FeCo2Ge (P4/mmm)

The starting structure is a calculated one from the Open Quantum Materials Database.

The geometry is from PBEsol (VASP, 500 eV cutoff) under symmetry constraints. Values from the machine-learned potential MACE-MPA-0 follow a separate relaxation.

Computing times, on virtual CPUs of a shared Intel Xeon server
Method | k-points | One run
PBEsol (VASP) | 10×10×14 | not given
TM (VASP) | 10×10×14 | not given
r2SCAN (GPAW) | 10×10×14 | 2.6 min on 8 CPUs
MACE-MPA-0 | n/a | under 1 s on 1 CPU
PBEsol+DMFT (w2dynamics) | 22×16×16 | not given
One run is the wall time to compute the 4-atom cell from scratch, at fixed geometry with those k-points, plus any analysis of its bands, orbitals and charges, which differs between methods. DMFT's k-points and times are for primitive cells, which can have fewer atoms, and one run covers its bands and all the iterations of its loop.

The anisotropy is the energy with the spins across an axis, as a mean over such directions, less that with them along it. Here that axis is the crystal's main axis of symmetry. It is the spin-orbit part alone, with no dipolar or shape energy, for a perfectly ordered crystal at 0 K, from the magnetic force theorem on a finer k-mesh than the one listed (in the first method, 16×16×22). In tests on 17 metals, PBEsol gave the measured sign for 16, but came within a factor of two for only 10. The spins were started parallel, and another order may lie lower.

data_FeCo2Ge
_symmetry_space_group_name_H-M 'P4/mmm'
_symmetry_Int_Tables_number 123
_cell_length_a 3.93
_cell_length_b 3.93
_cell_length_c 2.929
_cell_angle_alpha 90
_cell_angle_beta 90
_cell_angle_gamma 90
loop_
_atom_site_label
_atom_site_fract_x
_atom_site_fract_y
_atom_site_fract_z
Fe1 0 0 0
Co1 0 0.5 0.5
Ge1 0.5 0.5 0

At 0 K, PBEsol finds no imaginary vibration at the zone centre.

Property | Method and value
Formation energy (eV/atom) | PBEsol gives −0.152, MACE-MPA-0 gives −0.121
Spin moment per atom (μB) | PBEsol gives 1.31
Volume per atom (Å³) | PBEsol gives 11.31, MACE-MPA-0 gives 11.74
Magnetocrystalline anisotropy (positive for an easy axis), in meV/atom | PBEsol gives −0.050

It has no band gap in PBEsol, and the states at the Fermi level are mainly Co d and Fe d. LDA in the program GPAW has no result, as it relaxes the parent to another structure. LDA in the program Quantum ESPRESSO has no result, as it relaxes the parent to another structure. Dynamical mean-field theory (PBEsol+DMFT in w2dynamics; U = 7.3 eV and J = 0.88 eV on Co d; U = 6.6 eV and J = 0.82 eV on Fe d) describes the paramagnet at 600 K. Such results depend on U and J. The paramagnet is a bad metal, in which d electrons of Fe scatter too strongly to form quasiparticles, so it has no mass enhancement. It has unscreened d moments of up to 2.5 μB.

A sample of this composition has been made, with a cell that fits Fm-3m (Balke et al., 2007).